Relaxed structures: MnFe3Co4

Biaxial strain was applied to MnFe3Co4 in the (001) plane. Positive strain is tensile. Indices refer to the conventional cell of the ordered crystal (Cm). The atoms and the rest of the lattice relaxed, so that the only stress is the imposed one.

MnFe3Co4 (Cm), +0.8% biaxial strain in the (001) plane, spin-polarized, relaxed in PBEsol (VASP):
{"group": "Cm", "cell": {"a": 4.886, "b": 7.956, "c": 4.829, "beta": 109.73}, "sites": [["Co", "2a", 0.0018, 0, 0.9982], ["Co", "2a", 0.4962, 0.5, 0.5012], ["Co", "4b", 0.2492, 0.2511, 0.7504], ["Fe", "2a", 0.4981, 0, 0.4986], ["Fe", "4b", 0.2526, 0.2478, 0.2512], ["Mn", "2a", 0.0003, 0.5, 0.9987]]}

MnFe3Co4 (Cm), +1.6% biaxial strain in the (001) plane, spin-polarized, relaxed in PBEsol (VASP):
{"group": "Cm", "cell": {"a": 4.925, "b": 8.02, "c": 4.817, "beta": 110.29}, "sites": [["Co", "2a", 0.0017, 0, 0.9984], ["Co", "2a", 0.4962, 0.5, 0.5008], ["Co", "4b", 0.2492, 0.2512, 0.7504], ["Fe", "2a", 0.4985, 0, 0.4988], ["Fe", "4b", 0.2527, 0.2476, 0.2513], ["Mn", "2a", 0.4998, 0, 0.9986]]}

MnFe3Co4 (Cm), +2.4% biaxial strain in the (001) plane, spin-polarized, relaxed in PBEsol (VASP):
{"group": "Cm", "cell": {"a": 4.964, "b": 8.083, "c": 4.806, "beta": 110.87}, "sites": [["Co", "2a", 0.0039, 0, 0.4995], ["Co", "2a", 0.4984, 0.5, 0.0015], ["Co", "4b", 0.2507, 0.2487, 0.2495], ["Fe", "2a", 0.0011, 0.5, 0.501], ["Fe", "4b", 0.2473, 0.2526, 0.7487], ["Mn", "2a", 0.0006, 0.5, 0.0015]]}

MnFe3Co4 (Cm), +2.4% biaxial strain in the (001) plane, other dimensions held, spin-polarized, relaxed in PBEsol (VASP):
{"group": "Cm", "cell": {"a": 4.964, "b": 8.083, "c": 4.854, "beta": 109.6}, "sites": [["Co", "2a", 0.0037, 0, 0.4991], ["Co", "2a", 0.4984, 0.5, 0.0015], ["Co", "4b", 0.2511, 0.2485, 0.2496], ["Fe", "2a", 0.0008, 0.5, 0.5012], ["Fe", "4b", 0.2469, 0.2527, 0.7485], ["Mn", "2a", 0.001, 0.5, 0.0019]]}
